Relaxed structures: CaPt4Ag

One point defect at a time was put into CaPt4Ag: Pt vacancy; Ag-on-Pt antisite; H interstitial. The perfect cell has 24 atoms. Its lattice was held, and the atoms relaxed.

A neutral Pt vacancy in CaPt4Ag (F-43m), 24-atom cell, relaxed in r2SCAN:
{"group": "R3m", "cell": {"a": 10.658, "c": 13.054}, "sites": [["Ag", "3a", 0, 0, 0.7511], ["Ag", "9b", 0.1688, 0.3375, 0.0839], ["Ca", "3a", 0, 0, 0.997], ["Ca", "9b", 0.0072, 0.5036, 0.0009], ["Pt", "9b", 0.002, 0.501, 0.3751], ["Pt", "9b", 0.0814, 0.1629, 0.5439], ["Pt", "9b", 0.1634, 0.0817, 0.2047], ["Pt", "18c", 0.0002, 0.2518, 0.8752]]}

A neutral Pt vacancy in CaPt4Ag (F-43m), 24-atom cell, relaxed in PBEsol:
{"group": "R3m", "cell": {"a": 10.584, "c": 12.963}, "sites": [["Ag", "3a", 0, 0, 0.751], ["Ag", "9b", 0.1673, 0.3346, 0.0843], ["Ca", "3a", 0, 0, 0.997], ["Ca", "9b", 0.0072, 0.5036, 0.001], ["Pt", "9b", 0.0023, 0.5012, 0.3751], ["Pt", "9b", 0.0814, 0.1629, 0.5434], ["Pt", "9b", 0.1636, 0.0818, 0.2048], ["Pt", "18c", 0.0002, 0.2517, 0.8752]]}

A neutral Ag-on-Pt antisite in CaPt4Ag (F-43m), 24-atom cell, relaxed in r2SCAN:
{"group": "R3m", "cell": {"a": 10.658, "c": 13.054}, "sites": [["Ag", "3a", 0, 0, 0.376], ["Ag", "3a", 0, 0, 0.7512], ["Ag", "9b", 0.0009, 0.5004, 0.7497], ["Ca", "3a", 0, 0, 0.9968], ["Ca", "9b", 0.1676, 0.3351, 0.3334], ["Pt", "9b", 0.0826, 0.1652, 0.5466], ["Pt", "9b", 0.1655, 0.0828, 0.2044], ["Pt", "9b", 0.167, 0.3341, 0.7086], ["Pt", "18c", 0.0003, 0.2506, 0.8746]]}

A neutral Ag-on-Pt antisite in CaPt4Ag (F-43m), 24-atom cell, relaxed in PBEsol:
{"group": "R3m", "cell": {"a": 10.584, "c": 12.963}, "sites": [["Ag", "3a", 0, 0, 0.3759], ["Ag", "3a", 0, 0, 0.7512], ["Ag", "9b", 0.0012, 0.5006, 0.7499], ["Ca", "3a", 0, 0, 0.9971], ["Ca", "9b", 0.1673, 0.3345, 0.3334], ["Pt", "9b", 0.0826, 0.1653, 0.5463], ["Pt", "9b", 0.1656, 0.0828, 0.2046], ["Pt", "9b", 0.167, 0.334, 0.7086], ["Pt", "18c", 0.0002, 0.2505, 0.8746]]}

A neutral H interstitial in CaPt4Ag (F-43m), 24-atom cell, relaxed in r2SCAN:
{"group": "Cmm2", "cell": {"a": 10.658, "b": 10.658, "c": 7.537}, "sites": [["Ag", "2a", 0, 0, 0.7458], ["Ag", "2b", 0, 0.5, 0.7793], ["Ag", "4c", 0.25, 0.25, 0.2506], ["Ca", "4d", 0.2467, 0, 0.998], ["Ca", "4e", 0, 0.2504, 0.5001], ["H", "2b", 0, 0.5, 0.5103], ["Pt", "4d", 0.1242, 0, 0.3682], ["Pt", "4d", 0.1309, 0.5, 0.3774], ["Pt", "4e", 0, 0.1261, 0.1201], ["Pt", "4e", 0, 0.3754, 0.1273], ["Pt", "8f", 0.125, 0.255, 0.8752], ["Pt", "8f", 0.2431, 0.1251, 0.6252]]}

A neutral H interstitial in CaPt4Ag (F-43m), 24-atom cell, relaxed in PBEsol:
{"group": "Cmm2", "cell": {"a": 10.584, "b": 10.584, "c": 7.484}, "sites": [["Ag", "2a", 0, 0, 0.7459], ["Ag", "2b", 0, 0.5, 0.7798], ["Ag", "4c", 0.25, 0.25, 0.2505], ["Ca", "4d", 0.2468, 0, 0.9981], ["Ca", "4e", 0, 0.2502, 0.4998], ["H", "2b", 0, 0.5, 0.5173], ["Pt", "4d", 0.1241, 0, 0.3686], ["Pt", "4d", 0.1302, 0.5, 0.3762], ["Pt", "4e", 0, 0.1258, 0.1198], ["Pt", "4e", 0, 0.3751, 0.1269], ["Pt", "8f", 0.125, 0.2548, 0.8747], ["Pt", "8f", 0.2438, 0.125, 0.6247]]}
